Relaxed structures: LaPt2Ge

Films of LaPt2Ge were cut with (001), (100) or (110) faces. Each has the bulk's composition, and bare surfaces. Indices refer to the conventional cell of the ordered crystal (Pnma). The in-plane lattice was held at the bulk's, and all atoms relaxed.

LaPt2Ge (Pnma), relaxed in PBEsol:
{"group": "Pnma", "cell": {"a": 7.621, "b": 6.948, "c": 5.854}, "sites": [["Ge", "4c", 0.1243, 0.25, 0.6483], ["La", "4c", 0.027, 0.75, 0.8516], ["Pt", "8d", 0.1792, 0.5518, 0.4166]]}

The (001) surface of LaPt2Ge (Pnma), 8.8 Å film, relaxed in r2SCAN:
24
Lattice="7.6817 0 0 0 6.9479 0 0 0 20.591" pbc="T T F"
Ge 4.585 1.737 6.531
La 0.339 5.211 6.565
Pt 2.385 0.36 7.033
Pt 2.385 3.114 7.033
Pt 5.294 3.792 7.749
Pt 5.294 6.63 7.749
La 7.519 1.737 8.149
Ge 3.007 5.211 8.175
Ge 6.746 5.211 9.384
La 3.648 1.737 9.492
Pt 1.383 3.831 9.855
Pt 1.383 6.59 9.855
Pt 6.299 0.357 10.736
Pt 6.299 3.116 10.736
La 4.034 5.211 11.099
Ge 0.936 1.737 11.207
Ge 4.674 1.737 12.416
La 0.163 5.211 12.442
Pt 2.388 0.318 12.842
Pt 2.388 3.156 12.842
Pt 5.297 3.833 13.558
Pt 5.297 6.588 13.558
La 7.342 1.737 14.026
Ge 3.097 5.211 14.06

The (001) surface of LaPt2Ge (Pnma), 8.8 Å film, relaxed in PBEsol:
24
Lattice="7.6212 0 0 0 6.9475 0 0 0 20.591" pbc="T T F"
Ge 4.546 1.737 6.61
La 0.352 5.211 6.675
Pt 2.366 0.377 7.117
Pt 2.366 3.097 7.117
Pt 5.254 3.792 7.861
Pt 5.254 6.63 7.861
La 7.458 1.737 8.17
Ge 3.03 5.211 8.176
Ge 6.733 5.211 9.428
La 3.617 1.737 9.537
Pt 1.385 3.839 9.85
Pt 1.385 6.582 9.85
Pt 6.236 0.365 10.741
Pt 6.236 3.109 10.741
La 4.004 5.211 11.054
Ge 0.888 1.737 11.162
Ge 4.591 1.737 12.415
La 0.163 5.211 12.421
Pt 2.367 0.318 12.73
Pt 2.367 3.156 12.73
Pt 5.255 3.851 13.474
Pt 5.255 6.571 13.474
La 7.269 1.737 13.916
Ge 3.075 5.211 13.981

The (100) surface of LaPt2Ge (Pnma), 11.4 Å film, relaxed in r2SCAN:
24
Lattice="6.9479 0 0 0 5.9881 0 0 0 23.3526" pbc="T T F"
Ge 5.211 2.135 6.738
Pt 0.372 3.5 6.742
Pt 3.102 3.5 6.742
La 1.737 0.98 7.493
La 5.211 5.096 7.967
Ge 1.737 3.921 8.835
Pt 3.831 2.442 9.316
Pt 6.591 2.442 9.316
Pt 0.354 5.53 10.236
Pt 3.12 5.53 10.236
Ge 5.211 0.865 10.742
La 1.737 2.09 11.486
La 5.211 3.898 11.866
Ge 1.737 5.123 12.611
Pt 3.828 0.458 13.117
Pt 6.594 0.458 13.117
Pt 0.357 3.546 14.036
Pt 3.117 3.546 14.036
Ge 5.211 2.067 14.517
La 1.737 0.892 15.386
La 5.211 5.008 15.859
Pt 3.846 2.488 16.611
Pt 6.576 2.488 16.611
Ge 1.737 3.853 16.614

The (100) surface of LaPt2Ge (Pnma), 11.4 Å film, relaxed in PBEsol:
24
Lattice="6.9475 0 0 0 5.8536 0 0 0 23.3526" pbc="T T F"
Ge 5.211 2.105 6.808
Pt 0.381 3.459 6.773
Pt 3.092 3.459 6.773
La 1.737 0.921 7.508
La 5.211 5.014 8.011
Ge 1.737 3.811 8.859
Pt 3.836 2.38 9.316
Pt 6.586 2.38 9.316
Pt 0.355 5.395 10.255
Pt 3.118 5.395 10.255
Ge 5.211 0.84 10.778
La 1.737 2.068 11.483
La 5.211 3.786 11.869
Ge 1.737 5.014 12.575
Pt 3.829 0.459 13.097
Pt 6.592 0.459 13.097
Pt 0.362 3.474 14.037
Pt 3.112 3.474 14.037
Ge 5.211 2.043 14.494
La 1.737 0.84 15.342
La 5.211 4.933 15.844
Ge 1.737 3.749 16.544
Pt 3.855 2.395 16.579
Pt 6.566 2.395 16.579

The (110) surface of LaPt2Ge (Pnma), 7.7 Å film, relaxed in r2SCAN:
24
Lattice="10.3576 0 0 0 5.9881 0 0 0 19.4101" pbc="T T F"
Ge 7.19 0.794 6.691
Pt 8.879 2.597 6.761
La 6.124 3.851 7.02
Pt 4.516 0.336 7.134
La 1.494 0.94 7.053
Pt 2.96 3.943 7.364
Ge 0.509 3.946 7.751
Pt 8.682 5.259 7.919
Ge 4.193 2.144 8.844
Pt 6.324 0.34 9.246
La 8.786 2.135 9.513
Pt 1.601 2.439 9.551
La 3.444 5.129 9.898
Pt 0.272 5.434 9.859
Pt 5.906 3.334 10.165
Ge 8.038 5.138 10.567
Pt 3.548 2.264 11.492
Ge 1.364 0.952 11.659
Pt 9.271 0.949 12.046
Pt 7.714 3.33 12.276
La 6.107 0.857 12.39
La 0.379 3.934 12.357
Pt 3.351 5.591 12.649
Ge 5.041 3.788 12.719

The (110) surface of LaPt2Ge (Pnma), 7.7 Å film, relaxed in PBEsol:
24
Lattice="10.3126 0 0 0 5.8536 0 0 0 19.4101" pbc="T T F"
Ge 7.07 0.762 6.675
Pt 8.818 2.5 6.761
La 1.463 0.917 7.081
La 6.055 3.731 7.06
Pt 4.467 0.331 7.151
Pt 2.922 3.846 7.391
Ge 0.474 3.844 7.707
Pt 8.635 5.166 7.905
Ge 4.135 2.101 8.895
Pt 6.271 0.346 9.242
La 8.744 2.105 9.49
Pt 1.543 2.428 9.609
Pt 0.322 5.355 9.801
La 3.433 5.032 9.92
Pt 5.907 3.273 10.168
Ge 8.042 5.027 10.516
Pt 3.542 2.239 11.505
Ge 1.391 0.918 11.703
Pt 9.255 0.919 12.019
Pt 7.71 3.258 12.259
La 0.401 3.844 12.329
La 6.122 0.804 12.35
Pt 3.36 5.427 12.65
Ge 5.107 3.689 12.736
